Relaxed structures: PtB

Shear strain was applied to PtB between [110] and [001]. The strain is the decrease of the right angle between them, in hundredths of a radian. Only the atoms relaxed in the strained cells.

PtB (I4/mmm), relaxed in r2SCAN (VASP):
{"group": "I4/mmm", "cell": {"a": 3.819, "c": 7.518}, "sites": [["B", "4e", 0, 0, 0.1135], ["Pt", "4d", 0, 0.5, 0.25]]}

PtB (I4/mmm), relaxed in PBEsol (GPAW):
{"group": "I4/mmm", "cell": {"a": 3.796, "c": 7.528}, "sites": [["B", "4e", 0, 0, 0.1132], ["Pt", "4d", 0, 0.5, 0.25]]}

PtB (I4/mmm), +1.8% shear strain between [110] and [001], relaxed in r2SCAN (VASP):
{"group": "C2/m", "cell": {"a": 5.402, "b": 5.401, "c": 4.589, "beta": 125.01}, "sites": [["B", "4i", 0.1153, 0, 0.227], ["Pt", "4h", 0, 0.2505, 0.5]]}

PtB (I4/mmm), +1.8% shear strain between [110] and [001], relaxed in PBEsol (GPAW):
{"group": "C2/m", "cell": {"a": 5.369, "b": 5.369, "c": 4.584, "beta": 124.81}, "sites": [["B", "4i", 0.1152, 0, 0.2263], ["Pt", "4h", 0, 0.2504, 0.5]]}

PtB (I4/mmm), +3.6% shear strain between [110] and [001], relaxed in r2SCAN (VASP):
{"group": "C2/m", "cell": {"a": 5.402, "b": 5.401, "c": 4.55, "beta": 124.33}, "sites": [["B", "4i", 0.1169, 0, 0.2269], ["Pt", "4h", 0, 0.251, 0.5]]}

PtB (I4/mmm), +3.6% shear strain between [110] and [001], relaxed in PBEsol (GPAW):
{"group": "C2/m", "cell": {"a": 5.37, "b": 5.369, "c": 4.544, "beta": 124.12}, "sites": [["B", "4i", 0.1171, 0, 0.2261], ["Pt", "4h", 0, 0.2509, 0.5]]}

PtB (I4/mmm), +5.4% shear strain between [110] and [001], relaxed in r2SCAN (VASP):
{"group": "C2/m", "cell": {"a": 5.403, "b": 5.401, "c": 4.51, "beta": 123.64}, "sites": [["B", "4i", 0.1185, 0, 0.2266], ["Pt", "4h", 0, 0.2514, 0.5]]}

PtB (I4/mmm), +5.4% shear strain between [110] and [001], relaxed in PBEsol (GPAW):
{"group": "C2/m", "cell": {"a": 5.371, "b": 5.369, "c": 4.505, "beta": 123.43}, "sites": [["B", "4i", 0.119, 0, 0.2259], ["Pt", "4h", 0, 0.2513, 0.5]]}
